Relaxed structures: GeVCSn

In GeVCSn, every V atom was replaced by Mo or Pb. Each began in the structure of GeVCSn, and the atoms and the lattice relaxed within its symmetry.

GeMoCSn (R3m), unstable to distortion according to a learned potential, relaxed in rev-vdW-DF2 (VASP):
{"group": "R3m", "cell": {"a": 3.127, "c": 25.639}, "sites": [["C", "3a", 0, 0, 0.8741], ["Ge", "3a", 0, 0, 0.4053], ["Mo", "3a", 0, 0, 0.5049], ["Sn", "3a", 0, 0, 0.9656]]}

GeMoCSn (R3m), held on the lattice of GeVCSn, relaxed in rev-vdW-DF2 (VASP):
{"group": "R3m", "cell": {"a": 3.142, "c": 25.134}, "sites": [["C", "3a", 0, 0, 0.8742], ["Ge", "3a", 0, 0, 0.4044], ["Mo", "3a", 0, 0, 0.5048], ["Sn", "3a", 0, 0, 0.9666]]}
